AgHg2InSeS3 (Cm)

This crystal was built from AgHg2InS4 (I-42m) by replacing 25% of the S by Se in an ordered pattern.

Structure relaxed by r2SCAN in the program VASP. Also run on that structure: the hybrid HSE06 (VASP). Relaxed separately: PBEsol (VASP) and the machine-learned potential PET-MAD-S 1.6.

Computing times, on virtual CPUs of a shared Intel Xeon server
Method | k-points | One run
r2SCAN (VASP) | 6×6×6 | not given
r2SCAN (GPAW) | 6×6×6 | 9.8 min on 8 CPUs
PBEsol (VASP) | 6×6×6 | not given
SCAN (VASP) | 6×6×6 | not given
mBEEF (VASP) | 6×6×6 | not given
SCAN0 (VASP) | 3×3×3 | not given
HSE06 (VASP) | 3×3×3 | not given
PET-MAD-S 1.6 | n/a | under 1 s on 1 CPU
One run is the wall time to compute the 8-atom cell from scratch, at fixed geometry with those k-points, plus any analysis of its bands, orbitals and charges, which differs between methods.

Spin-orbit coupling is left out of the properties listed below, though the crystal holds Hg. The formation energy's elemental references include the S8 molecule.

The crystal is monoclinic, Cm (No. 8), with a = 8.452 Å, b = 8.442 Å, c = 7.213 Å, β = 125.6°. Its sites are Se 2a (0.872, 0, 0.236); S 4b (0.374, 0.243, 0.760), 2a (0.380, 0, 0.248); Ag 2a (0.013, 0, 0.983); In 2a (0.495, 0, 0.000); Hg 4b (0.496, 0.247, 0.507). In has 3 S at 2.48 to 2.49 and 1 Se at 2.59 Å; Ag has 3 S at 2.53 to 2.54 and 1 Se at 2.70 Å; Hg has 3 S at 2.56 to 2.60 and 1 Se at 2.66 Å.

Method | Band gap (eV) | Formation energy (eV/atom) | Volume per atom (Å³) | Bulk modulus (GPa)
r2SCAN | 0.18 | −0.384 | 26.17 | n/a
HSE06 | 0.78 | n/a | n/a | n/a
PBEsol | 0.00 | −0.296 | 25.48 | n/a
PET-MAD-S 1.6 | n/a | −0.403 | 26.06 | 47

The r2SCAN gap is so narrow that the bands may be crossed or inverted. SCAN0 typically makes a semiconductor's gap 0.7 eV too wide. The hybrid SCAN0 in the program VASP disagrees on the band gap, giving 1.48 eV.

At 0 K, PET-MAD-S 1.6 finds no imaginary vibration in a supercell of 64 atoms.